Relaxed structures: CaF2

In CaF2, one Ca atom in 8 was replaced by Rh or Ce. All runs used one cell of 24 atoms, in which the atoms and the lattice relaxed.

CaF2 (Fm-3m), relaxed in rMS-RPBEl (VASP):
{"group": "Fm-3m", "cell": {"a": 5.579}, "sites": [["Ca", "4a", 0, 0, 0], ["F", "8c", 0.25, 0.25, 0.25]]}

Rh substituting for Ca in CaF2 (Fm-3m), 1 in 8, spin-polarized, relaxed in PBEsol (GPAW):
{"group": "Fm-3m", "cell": {"a": 10.821}, "sites": [["Ca", "4b", 0, 0, 0.5], ["Ca", "24d", 0, 0.25, 0.25], ["F", "32f", 0.1241, 0.1241, 0.1241], ["F", "32f", 0.1254, 0.1254, 0.3746], ["Rh", "4a", 0, 0, 0]]}

Rh substituting for Ca in CaF2 (Fm-3m), 1 in 8, spin-polarized, relaxed in WC (Quantum ESPRESSO):
{"group": "Fm-3m", "cell": {"a": 10.813}, "sites": [["Ca", "4b", 0, 0, 0.5], ["Ca", "24d", 0, 0.25, 0.25], ["F", "32f", 0.124, 0.124, 0.124], ["F", "32f", 0.1254, 0.1254, 0.3746], ["Rh", "4a", 0, 0, 0]]}

Rh substituting for Ca in CaF2 (Fm-3m), 1 in 8, spin-polarized, relaxed in r2SCAN (our DFT code):
{"group": "Fm-3m", "cell": {"a": 10.847}, "sites": [["Ca", "4b", 0, 0, 0.5], ["Ca", "24d", 0, 0.25, 0.25], ["F", "32f", 0.124, 0.124, 0.124], ["F", "32f", 0.1253, 0.1253, 0.3747], ["Rh", "4a", 0, 0, 0]]}

Rh substituting for Ca in CaF2 (Fm-3m), 1 in 8, spin-polarized, relaxed in rMS-RPBEl (VASP):
{"group": "Fm-3m", "cell": {"a": 11.115}, "sites": [["Ca", "4b", 0, 0, 0.5], ["Ca", "24d", 0, 0.25, 0.25], ["F", "32f", 0.1238, 0.1238, 0.1238], ["F", "32f", 0.1254, 0.1254, 0.3746], ["Rh", "4a", 0, 0, 0]]}

Ce substituting for Ca in CaF2 (Fm-3m), 1 in 8, spin-polarized, relaxed in PBEsol (GPAW):
{"group": "Fm-3m", "cell": {"a": 10.98}, "sites": [["Ca", "4b", 0, 0, 0.5], ["Ca", "24d", 0, 0.25, 0.25], ["Ce", "4a", 0, 0, 0], ["F", "32f", 0.1253, 0.1253, 0.3747], ["F", "32f", 0.1282, 0.1282, 0.1282]]}

Ce substituting for Ca in CaF2 (Fm-3m), 1 in 8, spin-polarized, relaxed in r2SCAN (our DFT code):
{"group": "Fm-3m", "cell": {"a": 11.024}, "sites": [["Ca", "4b", 0, 0, 0.5], ["Ca", "24d", 0, 0.25, 0.25], ["Ce", "4a", 0, 0, 0], ["F", "32f", 0.1246, 0.1246, 0.3754], ["F", "32f", 0.13, 0.13, 0.13]]}

Ce substituting for Ca in CaF2 (Fm-3m), 1 in 8, spin-polarized, relaxed in rMS-RPBEl (VASP):
{"group": "Fm-3m", "cell": {"a": 11.28}, "sites": [["Ca", "4b", 0, 0, 0.5], ["Ca", "24d", 0, 0.25, 0.25], ["Ce", "4a", 0, 0, 0], ["F", "32f", 0.1251, 0.1251, 0.3749], ["F", "32f", 0.128, 0.128, 0.128]]}
